Relaxed structures: Al2O3

Films of Al2O3 with (0001) faces were cut to different thicknesses. Each has the bulk's composition, and bare surfaces. The in-plane lattice was held at the bulk's, and all atoms relaxed.

Al2O3 (P3121), relaxed in PBEsol (Quantum ESPRESSO):
{"group": "P3_121", "cell": {"a": 5.069, "c": 8.268}, "sites": [["Al", "6c", 0.1628, 0.6794, 0.399], ["O", "3a", 0, 0.1682, "2/3"], ["O", "6c", 0.2285, 0.6164, 0.9149]]}

The (0001) surface of Al2O3 (P3121), 5.5 Å film, relaxed in PBEsol (Quantum ESPRESSO):
10
Lattice="5.0689 0 0 -2.5345 4.3898 0 0 0 17.1552" pbc="T T F"
O 0.479 2.728 6.613
Al 1.514 1.465 6.961
O -1.739 4.344 7.066
Al -0.875 2.997 7.65
O 3.021 1.62 7.869
O -0.107 3.426 9.287
Al 3.033 0.74 9.505
O 4.632 0.666 10.089
Al 0.511 2.044 10.194
O 2.123 1.779 10.542

The (0001) surface of Al2O3 (P3121), 8.3 Å film, relaxed in PBEsol (Quantum ESPRESSO):
15
Lattice="5.0689 0 0 -2.5345 4.3898 0 0 0 19.9064" pbc="T T F"
O 0.398 2.691 6.561
Al 1.439 1.455 6.979
O -1.771 4.322 7.12
Al -0.891 2.973 7.674
O 2.937 1.644 7.9
O -0.045 3.376 9.273
Al 3.059 0.681 9.432
O -0.389 0.674 9.953
Al 0.415 2.081 10.475
O 2.167 1.727 10.633
O -0.357 2.668 12.006
Al 2.94 2.258 12.232
O 2.212 3.695 12.786
Al 0.555 3.872 12.928
O 2.539 1.001 13.345

The (0001) surface of Al2O3 (P3121), 11.0 Å film, relaxed in PBEsol (Quantum ESPRESSO):
20
Lattice="5.0689 0 0 -2.5345 4.3898 0 0 0 22.6577" pbc="T T F"
O 0.416 2.696 6.557
Al 1.455 1.463 6.982
O -1.752 4.328 7.119
Al -0.869 2.98 7.672
O 2.952 1.658 7.904
O -0.015 3.391 9.267
Al 3.089 0.686 9.427
O -0.361 0.715 9.943
Al 0.431 2.121 10.491
O 2.177 1.699 10.642
O -0.358 2.691 12.016
Al 2.965 2.269 12.166
O 2.174 3.675 12.715
Al 0.554 3.704 13.231
O 2.52 0.999 13.391
O 0.418 2.732 14.753
Al 1.665 1.41 14.985
O 0.783 0.062 15.539
Al -1.079 2.927 15.676
O 2.95 1.693 16.101
